Relaxed structures: ZnAl2O4

In ZnAl2O4, one Al atom in 16 was replaced by Ni, As or Se. All runs used one cell of 56 atoms, in which the atoms and the lattice relaxed.

Ni substituting for Al in ZnAl2O4 (Fd-3m), 1 in 16, spin-polarized, relaxed in r2SCAN:
{"group": "R-3m", "cell": {"a": 11.427, "c": 14.023}, "sites": [["Al", "9e", 0, 0.5, 0], ["Al", "18g", 0, 0.2501, 0.5], ["Al", "18h", 0.0833, 0.1666, 0.1673], ["Ni", "3a", 0, 0, 0], ["O", "6c", 0, 0, 0.2368], ["O", "18h", 0.0002, 0.5001, 0.7644], ["O", "18h", 0.0752, 0.1504, 0.9086], ["O", "18h", 0.0928, 0.1856, 0.4215], ["O", "36i", 0.0189, 0.2597, 0.2456], ["Zn", "6c", 0, 0, 0.3754], ["Zn", "18h", 0.0001, 0.5001, 0.3742]]}

Ni substituting for Al in ZnAl2O4 (Fd-3m), 1 in 16, spin-polarized, relaxed in PBEsol:
{"group": "R-3m", "cell": {"a": 11.442, "c": 14.033}, "sites": [["Al", "9e", 0, 0.5, 0], ["Al", "18g", 0, 0.2501, 0.5], ["Al", "18h", 0.0833, 0.1665, 0.167], ["Ni", "3a", 0, 0, 0], ["O", "6c", 0, 0, 0.2368], ["O", "18h", 0.0001, 0.5001, 0.7641], ["O", "18h", 0.0751, 0.1502, 0.9093], ["O", "18h", 0.0926, 0.1853, 0.4214], ["O", "36i", 0.0185, 0.2594, 0.2456], ["Zn", "6c", 0, 0, 0.3753], ["Zn", "18h", 0, 0.5, 0.3743]]}

Ni substituting for Al in ZnAl2O4 (Fd-3m), 1 in 16, spin-polarized, relaxed in r2SCAN+rVV10:
{"group": "R-3m", "cell": {"a": 11.403, "c": 13.994}, "sites": [["Al", "9e", 0, 0.5, 0], ["Al", "18g", 0, 0.2501, 0.5], ["Al", "18h", 0.0833, 0.1666, 0.1673], ["Ni", "3a", 0, 0, 0], ["O", "6c", 0, 0, 0.2368], ["O", "18h", 0.0002, 0.5001, 0.7643], ["O", "18h", 0.0752, 0.1505, 0.9087], ["O", "18h", 0.0927, 0.1855, 0.4215], ["O", "36i", 0.0187, 0.2596, 0.2457], ["Zn", "6c", 0, 0, 0.3754], ["Zn", "18h", 0.0001, 0.5, 0.3742]]}

As substituting for Al in ZnAl2O4 (Fd-3m), 1 in 16, relaxed in r2SCAN:
{"group": "R-3m", "cell": {"a": 11.453, "c": 14.178}, "sites": [["Al", "9e", 0, 0.5, 0], ["Al", "18g", 0, 0.2502, 0.5], ["Al", "18h", 0.0838, 0.1676, 0.172], ["As", "3a", 0, 0, 0], ["O", "6c", 0, 0, 0.24], ["O", "18h", 0.0018, 0.5009, 0.7651], ["O", "18h", 0.0787, 0.1574, 0.8993], ["O", "18h", 0.0928, 0.1856, 0.4223], ["O", "36i", 0.0199, 0.2613, 0.2473], ["Zn", "6c", 0, 0, 0.3777], ["Zn", "18h", 0.0021, 0.501, 0.3736]]}

As substituting for Al in ZnAl2O4 (Fd-3m), 1 in 16, relaxed in PBEsol:
{"group": "R-3m", "cell": {"a": 11.47, "c": 14.187}, "sites": [["Al", "9e", 0, 0.5, 0], ["Al", "18g", 0, 0.2501, 0.5], ["Al", "18h", 0.0838, 0.1675, 0.1717], ["As", "3a", 0, 0, 0], ["O", "6c", 0, 0, 0.2399], ["O", "18h", 0.0017, 0.5009, 0.7648], ["O", "18h", 0.0788, 0.1576, 0.8999], ["O", "18h", 0.0926, 0.1853, 0.4222], ["O", "36i", 0.0196, 0.2611, 0.2473], ["Zn", "6c", 0, 0, 0.3775], ["Zn", "18h", 0.0022, 0.5011, 0.3737]]}

As substituting for Al in ZnAl2O4 (Fd-3m), 1 in 16, relaxed in r2SCAN+rVV10:
{"group": "R-3m", "cell": {"a": 11.428, "c": 14.151}, "sites": [["Al", "9e", 0, 0.5, 0], ["Al", "18g", 0, 0.2502, 0.5], ["Al", "18h", 0.0838, 0.1675, 0.172], ["As", "3a", 0, 0, 0], ["O", "6c", 0, 0, 0.2401], ["O", "18h", 0.0019, 0.5009, 0.7651], ["O", "18h", 0.0788, 0.1576, 0.8993], ["O", "18h", 0.0927, 0.1855, 0.4223], ["O", "36i", 0.0198, 0.2612, 0.2474], ["Zn", "6c", 0, 0, 0.3777], ["Zn", "18h", 0.002, 0.501, 0.3735]]}

Se substituting for Al in ZnAl2O4 (Fd-3m), 1 in 16, spin-polarized, relaxed in r2SCAN:
{"group": "R-3m", "cell": {"a": 11.441, "c": 14.247}, "sites": [["Al", "9e", 0, 0.5, 0], ["Al", "18g", 0, 0.2503, 0.5], ["Al", "18h", 0.0838, 0.1676, 0.1738], ["O", "6c", 0, 0, 0.2418], ["O", "18h", 0.0026, 0.5013, 0.7657], ["O", "18h", 0.0792, 0.1583, 0.8954], ["O", "18h", 0.0929, 0.1857, 0.4227], ["O", "36i", 0.0197, 0.2616, 0.248], ["Se", "3a", 0, 0, 0], ["Zn", "6c", 0, 0, 0.3786], ["Zn", "18h", 0.0005, 0.5002, 0.3727]]}

Se substituting for Al in ZnAl2O4 (Fd-3m), 1 in 16, spin-polarized, relaxed in PBEsol:
{"group": "R-3m", "cell": {"a": 11.459, "c": 14.253}, "sites": [["Al", "9e", 0, 0.5, 0], ["Al", "18g", 0, 0.2504, 0.5], ["Al", "18h", 0.0838, 0.1676, 0.1735], ["O", "6c", 0, 0, 0.2417], ["O", "18h", 0.0024, 0.5012, 0.7654], ["O", "18h", 0.0792, 0.1583, 0.8961], ["O", "18h", 0.0927, 0.1855, 0.4225], ["O", "36i", 0.0193, 0.2614, 0.248], ["Se", "3a", 0, 0, 0], ["Zn", "6c", 0, 0, 0.3785], ["Zn", "18h", 0.0005, 0.5003, 0.3727]]}

Se substituting for Al in ZnAl2O4 (Fd-3m), 1 in 16, spin-polarized, relaxed in r2SCAN+rVV10:
{"group": "R-3m", "cell": {"a": 11.416, "c": 14.221}, "sites": [["Al", "9e", 0, 0.5, 0], ["Al", "18g", 0, 0.2504, 0.5], ["Al", "18h", 0.0838, 0.1676, 0.1739], ["O", "6c", 0, 0, 0.2419], ["O", "18h", 0.0027, 0.5013, 0.7656], ["O", "18h", 0.0792, 0.1585, 0.8953], ["O", "18h", 0.0928, 0.1857, 0.4226], ["O", "36i", 0.0195, 0.2615, 0.2481], ["Se", "3a", 0, 0, 0], ["Zn", "6c", 0, 0, 0.3786], ["Zn", "18h", 0.0003, 0.5001, 0.3726]]}
